Relaxed structures: BaWO4

In BaWO4, one W atom in 8 was replaced by Na or Ag. All runs used one cell of 48 atoms, in which the atoms and the lattice relaxed.

BaWO4 (I41/a), relaxed in r2SCANh:
{"group": "I4_1/a", "origin": 2, "cell": {"a": 5.638, "c": 12.654}, "sites": [["Ba", "4a", 0, 0.25, 0.125], ["O", "16f", 0.1249, 0.0202, 0.7035], ["W", "4b", 0, 0.25, 0.625]]}

Na substituting for W in BaWO4 (I41/a), 1 in 8, spin-polarized, relaxed in r2SCAN:
{"group": "I-4", "cell": {"a": 7.946, "c": 25.637}, "sites": [["Ba", "4e", 0, 0, 0.2475], ["Ba", "4f", 0, 0.5, 0.5034], ["Ba", "8g", 0.2342, 0.2411, 0.127], ["Na", "2b", 0, 0, 0.5], ["O", "8g", 0.0223, 0.2213, 0.4386], ["O", "8g", 0.0447, 0.7064, 0.5869], ["O", "8g", 0.0503, 0.3206, 0.2114], ["O", "8g", 0.057, 0.8221, 0.9615], ["O", "8g", 0.0659, 0.1925, 0.3326], ["O", "8g", 0.0697, 0.6918, 0.0819], ["O", "8g", 0.0705, 0.3258, 0.712], ["O", "8g", 0.0972, 0.1993, 0.8448], ["W", "2a", 0, 0, 0], ["W", "2c", 0, 0.5, 0.25], ["W", "2d", 0, 0.5, 0.75], ["W", "8g", 0.2214, 0.2335, 0.3808]]}

Na substituting for W in BaWO4 (I41/a), 1 in 8, spin-polarized, relaxed in PBEsol:
{"group": "I-4", "cell": {"a": 7.904, "c": 25.365}, "sites": [["Ba", "4e", 0, 0, 0.2468], ["Ba", "4f", 0, 0.5, 0.5035], ["Ba", "8g", 0.2343, 0.2424, 0.1267], ["Na", "2b", 0, 0, 0.5], ["O", "8g", 0.0257, 0.2301, 0.438], ["O", "8g", 0.04, 0.7093, 0.5867], ["O", "8g", 0.0493, 0.3189, 0.2109], ["O", "8g", 0.0556, 0.82, 0.961], ["O", "8g", 0.0645, 0.1913, 0.3317], ["O", "8g", 0.0658, 0.6966, 0.0813], ["O", "8g", 0.0709, 0.3243, 0.7116], ["O", "8g", 0.0966, 0.1988, 0.8457], ["W", "2a", 0, 0, 0], ["W", "2c", 0, 0.5, 0.25], ["W", "2d", 0, 0.5, 0.75], ["W", "8g", 0.219, 0.2312, 0.3814]]}

Na substituting for W in BaWO4 (I41/a), 1 in 8, spin-polarized, relaxed in r2SCANh:
{"group": "I-4", "cell": {"a": 7.931, "c": 25.616}, "sites": [["Ba", "4e", 0, 0, 0.2479], ["Ba", "4f", 0, 0.5, 0.5034], ["Ba", "8g", 0.2343, 0.2403, 0.1272], ["Na", "2b", 0, 0, 0.5], ["O", "8g", 0.0183, 0.2182, 0.4388], ["O", "8g", 0.0469, 0.7075, 0.5866], ["O", "8g", 0.0501, 0.3208, 0.2115], ["O", "8g", 0.0568, 0.8224, 0.9615], ["O", "8g", 0.0658, 0.194, 0.3328], ["O", "8g", 0.069, 0.3257, 0.7121], ["O", "8g", 0.0711, 0.6905, 0.0821], ["O", "8g", 0.0966, 0.2006, 0.8441], ["W", "2a", 0, 0, 0], ["W", "2c", 0, 0.5, 0.25], ["W", "2d", 0, 0.5, 0.75], ["W", "8g", 0.2226, 0.2353, 0.3804]]}

Ag substituting for W in BaWO4 (I41/a), 1 in 8, spin-polarized, relaxed in r2SCAN:
{"group": "I-4", "cell": {"a": 7.979, "c": 25.389}, "sites": [["Ag", "2b", 0, 0, 0.5], ["Ba", "4e", 0, 0, 0.2506], ["Ba", "4f", 0, 0.5, 0.5044], ["Ba", "8g", 0.2424, 0.2449, 0.1235], ["O", "8g", 0.0316, 0.8221, 0.9588], ["O", "8g", 0.0512, 0.3222, 0.2105], ["O", "8g", 0.0556, 0.3235, 0.7105], ["O", "8g", 0.066, 0.6998, 0.5909], ["O", "8g", 0.0675, 0.1993, 0.3348], ["O", "8g", 0.0733, 0.1901, 0.8354], ["O", "8g", 0.0819, 0.6862, 0.0848], ["O", "8g", 0.1472, 0.8144, 0.4831], ["W", "2a", 0, 0, 0], ["W", "2c", 0, 0.5, 0.25], ["W", "2d", 0, 0.5, 0.75], ["W", "8g", 0.2478, 0.2495, 0.3733]]}

Ag substituting for W in BaWO4 (I41/a), 1 in 8, spin-polarized, relaxed in PBEsol:
{"group": "I-4", "cell": {"a": 7.906, "c": 25.229}, "sites": [["Ag", "2c", 0, 0.5, 0.25], ["Ba", "4e", 0, 0, 0.2532], ["Ba", "4f", 0, 0.5, 0.0004], ["Ba", "8g", 0.2438, 0.7484, 0.8738], ["O", "8g", 0.0399, 0.3204, 0.709], ["O", "8g", 0.0502, 0.8199, 0.9602], ["O", "8g", 0.0533, 0.8207, 0.4602], ["O", "8g", 0.0633, 0.1973, 0.3402], ["O", "8g", 0.0672, 0.6987, 0.0846], ["O", "8g", 0.0689, 0.6919, 0.585], ["O", "8g", 0.0808, 0.19, 0.8343], ["O", "8g", 0.1305, 0.3062, 0.2297], ["W", "2a", 0, 0, 0], ["W", "2b", 0, 0, 0.5], ["W", "2d", 0, 0.5, 0.75], ["W", "8g", 0.2483, 0.2499, 0.3767]]}

Ag substituting for W in BaWO4 (I41/a), 1 in 8, spin-polarized, relaxed in r2SCANh:
{"group": "I-4", "cell": {"a": 7.965, "c": 25.342}, "sites": [["Ag", "2b", 0, 0, 0.5], ["Ba", "4e", 0, 0, 0.2507], ["Ba", "4f", 0, 0.5, 0.5043], ["Ba", "8g", 0.2419, 0.2442, 0.1235], ["O", "8g", 0.0299, 0.8225, 0.9587], ["O", "8g", 0.0514, 0.3226, 0.2106], ["O", "8g", 0.056, 0.3239, 0.7106], ["O", "8g", 0.0656, 0.6998, 0.5911], ["O", "8g", 0.0678, 0.1992, 0.3349], ["O", "8g", 0.0738, 0.1901, 0.8354], ["O", "8g", 0.0823, 0.6858, 0.0849], ["O", "8g", 0.152, 0.817, 0.4855], ["W", "2a", 0, 0, 0], ["W", "2c", 0, 0.5, 0.25], ["W", "2d", 0, 0.5, 0.75], ["W", "8g", 0.2478, 0.2492, 0.3733]]}
